Relaxed structures: AgO

In AgO, every Ag atom was replaced by Cu or Au. Each began in the structure of AgO, and the atoms and the lattice relaxed within its symmetry.

AgO (P42/mmc), relaxed in PBEsol (Quantum ESPRESSO):
{"group": "P4_2/mmc", "cell": {"a": 3.228, "c": 5.506}, "sites": [["Ag", "2c", 0, 0.5, 0], ["O", "2e", 0, 0, 0.25]]}

AgO (P42/mmc), relaxed in MS-B86bl (VASP):
{"group": "P4_2/mmc", "cell": {"a": 3.272, "c": 5.552}, "sites": [["Ag", "2c", 0, 0.5, 0], ["O", "2e", 0, 0, 0.25]]}

CuO (P42/mmc), relaxed in LDA (ABINIT):
{"group": "P4_2/mmc", "cell": {"a": 2.851, "c": 5.048}, "sites": [["Cu", "2c", 0, 0.5, 0], ["O", "2e", 0, 0, 0.25]]}

CuO (P42/mmc), relaxed in MS-B86bl (VASP):
{"group": "P4_2/mmc", "cell": {"a": 2.933, "c": 5.156}, "sites": [["Cu", "2c", 0, 0.5, 0], ["O", "2e", 0, 0, 0.25]]}

AuO (P42/mmc), unstable to distortion according to a learned potential, relaxed in r2SCAN (VASP):
{"group": "P4_2/mmc", "cell": {"a": 3.372, "c": 5.327}, "sites": [["Au", "2c", 0, 0.5, 0], ["O", "2e", 0, 0, 0.25]]}

AuO (P42/mmc), unstable to distortion according to a learned potential, relaxed in PBEsol (Quantum ESPRESSO):
{"group": "P4_2/mmc", "cell": {"a": 3.352, "c": 5.307}, "sites": [["Au", "2c", 0, 0.5, 0], ["O", "2e", 0, 0, 0.25]]}

AuO (P42/mmc), unstable to distortion according to a learned potential, relaxed in LDA (ABINIT):
{"group": "P4_2/mmc", "cell": {"a": 3.315, "c": 5.24}, "sites": [["Au", "2c", 0, 0.5, 0], ["O", "2e", 0, 0, 0.25]]}

AuO (P42/mmc), unstable to distortion according to a learned potential, relaxed in MS-B86bl (VASP):
{"group": "P4_2/mmc", "cell": {"a": 3.388, "c": 5.331}, "sites": [["Au", "2c", 0, 0.5, 0], ["O", "2e", 0, 0, 0.25]]}

CuO (P42/mmc), held on the lattice of AgO, relaxed in r2SCAN (VASP):
{"group": "P4_2/mmc", "cell": {"a": 3.229, "c": 5.564}, "sites": [["Cu", "2c", 0, 0.5, 0], ["O", "2e", 0, 0, 0.25]]}

CuO (P42/mmc), held on the lattice of AgO, relaxed in PBEsol (Quantum ESPRESSO):
{"group": "P4_2/mmc", "cell": {"a": 3.228, "c": 5.506}, "sites": [["Cu", "2c", 0, 0.5, 0], ["O", "2e", 0, 0, 0.25]]}

CuO (P42/mmc), held on the lattice of AgO, relaxed in LDA (ABINIT):
{"group": "P4_2/mmc", "cell": {"a": 3.178, "c": 5.445}, "sites": [["Cu", "2c", 0, 0.5, 0], ["O", "2e", 0, 0, 0.25]]}

CuO (P42/mmc), held on the lattice of AgO, relaxed in MS-B86bl (VASP):
{"group": "P4_2/mmc", "cell": {"a": 3.272, "c": 5.552}, "sites": [["Cu", "2c", 0, 0.5, 0], ["O", "2e", 0, 0, 0.25]]}
